Relaxed structures: Cs4Au6S5

The amount of Ba in Cs4Au6S5 was varied, by putting it in place of one Cs atom (15-fold site) in cells of 30 and 15 atoms. In each cell the atoms and the lattice relaxed.

Cs4Au6S5 (P31m), relaxed in r2SCAN:
{"group": "P31m", "cell": {"a": 10.391, "c": 5.366}, "sites": [["Au", "6d", 0.1708, 0.4533, 0.9226], ["Cs", "1a", 0, 0, 0.1684], ["Cs", "3c", 0, 0.5941, 0.4481], ["S", "2b", "1/3", "2/3", 0.14], ["S", "3c", 0, 0.2476, 0.7012]]}

Ba substituting for Cs (15-fold site) in Cs4Au6S5 (P31m), 12.5% Ba, relaxed in r2SCAN:
{"group": "P31m", "cell": {"a": 10.449, "c": 10.306}, "sites": [["Au", "6d", 0.1724, 0.437, 0.9671], ["Au", "6d", 0.173, 0.4446, 0.4508], ["Ba", "1a", 0, 0, 0.1084], ["Cs", "1a", 0, 0, 0.5988], ["Cs", "3c", 0, 0.5768, 0.2161], ["Cs", "3c", 0, 0.5779, 0.7208], ["S", "2b", "1/3", "2/3", 0.0544], ["S", "2b", "1/3", "2/3", 0.5524], ["S", "3c", 0, 0.2103, 0.8846], ["S", "3c", 0, 0.2314, 0.3463]]}

Ba substituting for Cs (15-fold site) in Cs4Au6S5 (P31m), 12.5% Ba, relaxed in PBEsol:
{"group": "P31m", "cell": {"a": 10.292, "c": 10.207}, "sites": [["Au", "6d", 0.1713, 0.4345, 0.9672], ["Au", "6d", 0.1721, 0.4437, 0.4509], ["Ba", "1a", 0, 0, 0.1109], ["Cs", "1a", 0, 0, 0.5975], ["Cs", "3c", 0, 0.5754, 0.2149], ["Cs", "3c", 0, 0.5758, 0.7215], ["S", "2b", "1/3", "2/3", 0.0542], ["S", "2b", "1/3", "2/3", 0.5541], ["S", "3c", 0, 0.2044, 0.8844], ["S", "3c", 0, 0.228, 0.3454]]}

Ba substituting for Cs (15-fold site) in Cs4Au6S5 (P31m), 25% Ba, relaxed in r2SCAN:
{"group": "P31m", "cell": {"a": 10.506, "c": 4.995}, "sites": [["Au", "6d", 0.1774, 0.7459, 0.9142], ["Ba", "1a", 0, 0, 0.2296], ["Cs", "3c", 0, 0.4448, 0.4312], ["S", "2b", "1/3", "2/3", 0.0782], ["S", "3c", 0, 0.7955, 0.7557]]}

Ba substituting for Cs (15-fold site) in Cs4Au6S5 (P31m), 25% Ba, relaxed in PBEsol:
{"group": "P31m", "cell": {"a": 10.348, "c": 4.934}, "sites": [["Au", "6d", 0.1753, 0.4305, 0.0859], ["Ba", "1a", 0, 0, 0.7685], ["Cs", "3c", 0, 0.5577, 0.57], ["S", "2b", "1/3", "2/3", 0.9195], ["S", "3c", 0, 0.2001, 0.2452]]}
